Crystal record: Hf5TiCuTe2 (Amm2)

This crystal was derived from Zr6CuTe2 (P-62m) by replacing Zr by Hf, then replacing 16.7% of the Hf by Ti in an ordered pattern.

How was it computed?
We optimised the atoms and lattice with plane-wave r2SCAN in our DFT code, keeping the symmetry. For comparison we relaxed it with the hybrid HSE06 (our DFT code), PBEsol (our DFT code) and the machine-learned potential PET-OMAD-S.

Computing times, on virtual CPUs of a shared AMD EPYC server
Method | k-points | One run
r2SCAN (our DFT code) | 5×5×8 | 2.6 min on 1 CPU
r2SCAN (GPAW) | 5×5×8 | not given
PBEsol (our DFT code) | 5×5×8 | 95 s on 1 CPU
r2SCAN+SOC (our DFT code) | 5×5×8 | 3.5 min on 2 CPUs
HSE06 (our DFT code) | 5×5×8 | 2 min on 8 CPUs
PET-OMAD-S | n/a | under 1 s on 1 CPU
PBEsol+DMFT (w2dynamics) | 10×6×6 | not given
One run is the wall time to compute the 9-atom cell from scratch, at fixed geometry with those k-points, plus any analysis of its bands, orbitals and charges, which differs between methods. DMFT's k-points and times are for primitive cells, which can have fewer atoms, and one run covers its bands and all the iterations of its loop.

HSE06 tends to make a metal's bands too wide and its moments too large, so a GGA is often nearer to measurement. The density of states is a broadened average over interpolated bands, and can be 20% or more from the value at the Fermi level itself.

Where are the atoms?
The crystal is orthorhombic (Amm2). Its primitive cell in POSCAR format:
Hf5TiCuTe2
1.0
7.5282 0 0
-3.7641 6.4911 0
0 0 3.7279
Cu Ti Hf Te
1 1 5 2
Direct
0.0018 0 0
0.4046 0 0
0.5957 0.5953 0
0.0004 0.4047 0
0.7611 0 0.5
0.2402 0.2398 0.5
0.0004 0.7602 0.5
0.3352 0.6745 0.5
0.6607 0.3255 0.5

What does the calculation predict?
Property | r2SCAN | HSE06 | PBEsol | PET-OMAD-S
Formation energy (eV/atom) | −0.396 | −0.397 | −0.395 | −0.413
Volume per atom (Å³) | 20.24 | 20.29 | 19.74 | 19.78
Bulk modulus (GPa) | n/a | n/a | n/a | 122
Density of states within 0.4 eV of E_F (states/eV per atom) | 0.56 | 0.41 | 0.64 | n/a

It has no band gap in r2SCAN, and the states at the Fermi level are mainly Hf d and Ti d. It has none in HSE06 either. Dynamical mean-field theory (PBEsol+DMFT in w2dynamics; U = 3.7 eV and J = 0.57 eV on Ti d; a static U of 2 eV on Te p) describes the paramagnet at 600 K. Such results depend on U and J, and some true Mott insulators stay metals. The paramagnet is a Fermi liquid. It has a mass enhancement of 1.1 and no large unscreened d moment.

What is known of its stability?
At 0 K, PET-OMAD-S finds no imaginary vibration in a supercell of 18 atoms. Its r2SCAN energy of mixing from Hf6CuTe2 and Ti6CuTe2 in the P-62m structure is +21 meV/atom.